Relaxed structures: TiCoSi

A uniaxial stress strained TiCoSi along [0001]. Positive strain is tensile. Indices refer to the conventional cell of the ordered crystal (P-62m). The atoms and the rest of the lattice relaxed, so that the only stress is the imposed one.

TiCoSi (P-62m), -1.5% uniaxial strain along [0001], relaxed in PBEsol (GPAW):
{"group": "P-62m", "cell": {"a": 5.996, "c": 3.629}, "sites": [["Co", "3f", 0, 0.7572, 0], ["Si", "1b", 0, 0, 0.5], ["Si", "2c", "1/3", "2/3", 0], ["Ti", "3g", 0, 0.4309, 0.5]]}

TiCoSi (P-62m), -0.75% uniaxial strain along [0001], relaxed in PBEsol (GPAW):
{"group": "P-62m", "cell": {"a": 5.981, "c": 3.657}, "sites": [["Co", "3f", 0, 0.7575, 0], ["Si", "1b", 0, 0, 0.5], ["Si", "2c", "1/3", "2/3", 0], ["Ti", "3g", 0, 0.4326, 0.5]]}

TiCoSi (P-62m), +0.75% uniaxial strain along [0001], relaxed in PBEsol (GPAW):
{"group": "P-62m", "cell": {"a": 5.951, "c": 3.712}, "sites": [["Co", "3f", 0, 0.758, 0], ["Si", "1b", 0, 0, 0.5], ["Si", "2c", "1/3", "2/3", 0], ["Ti", "3g", 0, 0.4361, 0.5]]}

TiCoSi (P-62m), +1.5% uniaxial strain along [0001], relaxed in PBEsol (GPAW):
{"group": "P-62m", "cell": {"a": 5.938, "c": 3.74}, "sites": [["Co", "3f", 0, 0.7582, 0], ["Si", "1b", 0, 0, 0.5], ["Si", "2c", "1/3", "2/3", 0], ["Ti", "3g", 0, 0.4379, 0.5]]}

TiCoSi (P-62m), +1.5% uniaxial strain along [0001], other dimensions held, relaxed in PBEsol (GPAW):
{"group": "P-62m", "cell": {"a": 5.966, "c": 3.74}, "sites": [["Co", "3f", 0, 0.7581, 0], ["Si", "1b", 0, 0, 0.5], ["Si", "2c", "1/3", "2/3", 0], ["Ti", "3g", 0, 0.4371, 0.5]]}
